Crystal record: BeCu2SiTe4 (I-42m)

The starting structure is a calculated one, made by putting other elements into a structure from the Materials Project or the Crystallography Open Database and relaxing it with the learned potential PET-OMat.

Method
We optimised the atoms and lattice with plane-wave r2SCAN in our DFT code, keeping the symmetry. For comparison we relaxed it with PBEsol (our DFT code) and the machine-learned potential PET-OMAD-S.

Computing times, on virtual CPUs of a shared AMD EPYC server
Method | k-points | One run
r2SCAN (our DFT code) | 7×7×7 | 2.4 min on 1 CPU
r2SCAN (VASP) | 7×7×7 | not given
PBEsol (our DFT code) | 7×7×7 | 1.7 min on 1 CPU
r2SCAN+D3(BJ)-ATM (our DFT code) | 7×7×7 | 2 min on 1 CPU
HSE06 (VASP) | 2×2×2 | not given
PET-OMAD-S | n/a | under 1 s on 1 CPU
One run is the wall time to compute the 8-atom cell from scratch, at fixed geometry with those k-points, plus any analysis of its bands, orbitals and charges, which differs between methods. Semilocal runs correct the energies, forces and stresses of HSE06 (VASP) for a coarse k-mesh, and a single run's time leaves them out.

Structure
data_BeCu2SiTe4
_symmetry_space_group_name_H-M 'I-42m'
_symmetry_Int_Tables_number 121
_cell_length_a 5.81
_cell_length_b 5.81
_cell_length_c 11.898
_cell_angle_alpha 90
_cell_angle_beta 90
_cell_angle_gamma 90
loop_
_atom_site_label
_atom_site_fract_x
_atom_site_fract_y
_atom_site_fract_z
Be1 0 0 0
Si1 0 0 0.5
Cu1 0 0.5 0.25
Te1 0.2556 0.2556 0.3757

Be has 4 Te at 2.49 Å; Cu has 4 Te at 2.54 Å; Si has 4 Te at 2.57 Å.

Properties
Property | Method and value
Formation energy (eV/atom) | r2SCAN gives −0.182, PBEsol gives −0.100, PET-OMAD-S gives −0.095
Bulk modulus (GPa) | PBEsol gives 62, PET-OMAD-S gives 59
Shear modulus (GPa) | PBEsol gives 30, PET-OMAD-S gives 29

Stability
At 0 K, PBEsol finds no imaginary vibration at the zone centre.